Computed properties of RbCoGaF6 (P-31m)

RbCoGaF6 was built from RbFeGaF6 (P312) by replacing Fe by Co, then rearranging the Co and Ga atoms into a pattern of space group P-31m.

How was it computed?
Structure relaxed by r2SCAN in our DFT code. Relaxed separately: PBEsol (our DFT code).

Computing times, on virtual CPUs of a shared AMD EPYC server
Method | k-points | One run
r2SCAN (our DFT code) | 7×7×3 | 2.4 min on 1 CPU
r2SCAN (VASP) | 7×7×3 | not given
PBEsol (our DFT code) | 7×7×3 | 88 s on 1 CPU
MGGAC (VASP) | 7×7×3 | not given
r2SCAN (our DFT code, second run) | 7×7×3 | 92 s on 1 CPU
PBEsol+DMFT (w2dynamics) | 8×8×4 | not given
One run is the wall time to compute the 18-atom cell from scratch, at fixed geometry with those k-points, plus any analysis of its bands, orbitals and charges, which differs between methods. DMFT's k-points and times are for primitive cells, which can have fewer atoms, and one run covers its bands and all the iterations of its loop.

r2SCAN often misses the gap of magnetic compounds like this one. Bulk RbCoGaF6 (P-31m order) was computed with parallel spins. At its relaxed geometry under PBEsol, one antiparallel start ends about 75 meV per magnetic atom higher, and no other order was tried.

Where are the atoms?
data_RbCoGaF6
_symmetry_space_group_name_H-M 'P-31m'
_symmetry_Int_Tables_number 162
_cell_length_a 5.329
_cell_length_b 5.329
_cell_length_c 12.184
_cell_angle_alpha 90
_cell_angle_beta 90
_cell_angle_gamma 120
loop_
_atom_site_label
_atom_site_fract_x
_atom_site_fract_y
_atom_site_fract_z
F1 0 0.3981 0.0935
F2 0 0.3843 0.5855
Co1 0.3333 0.6667 0
Ga1 0.3333 0.6667 0.5
Rb1 0 0 0.2236

What does the calculation predict?
Method | Formation energy (eV/atom) | Spin moment per atom (μB) | Volume per atom (Å³)
r2SCAN | −2.587 | 0.36 | 16.65
PBEsol | −2.285 | 0.36 | 16.73

It has no band gap in r2SCAN, and the states at the Fermi level are mainly Co d. The hybrid HISS in our DFT code has no result, as its electronic state failed the program's own checks. The hybrid HSE06 in our DFT code has no result, as its electronic state failed the program's own checks. Dynamical mean-field theory (PBEsol+DMFT in w2dynamics; U = 8.1 eV and J = 0.88 eV on Co d; a static U of 12 eV on F p) describes the paramagnet at 600 K. Such results depend on U and J, and a gap is typically 0.6 eV off. The paramagnet is an insulator, whose states are 95% Co d just below the gap and 0% just above. It has a gap of about 1.7 eV and unscreened d moments of up to 2.9 μB.

What is known of its stability?
At 0 K, the machine-learned potential MACE-MPA-0 finds it unstable, with imaginary vibration at the zone centre (down to 56i cm⁻¹). In r2SCAN another ordering, of space group P312, lies 116 meV/atom lower.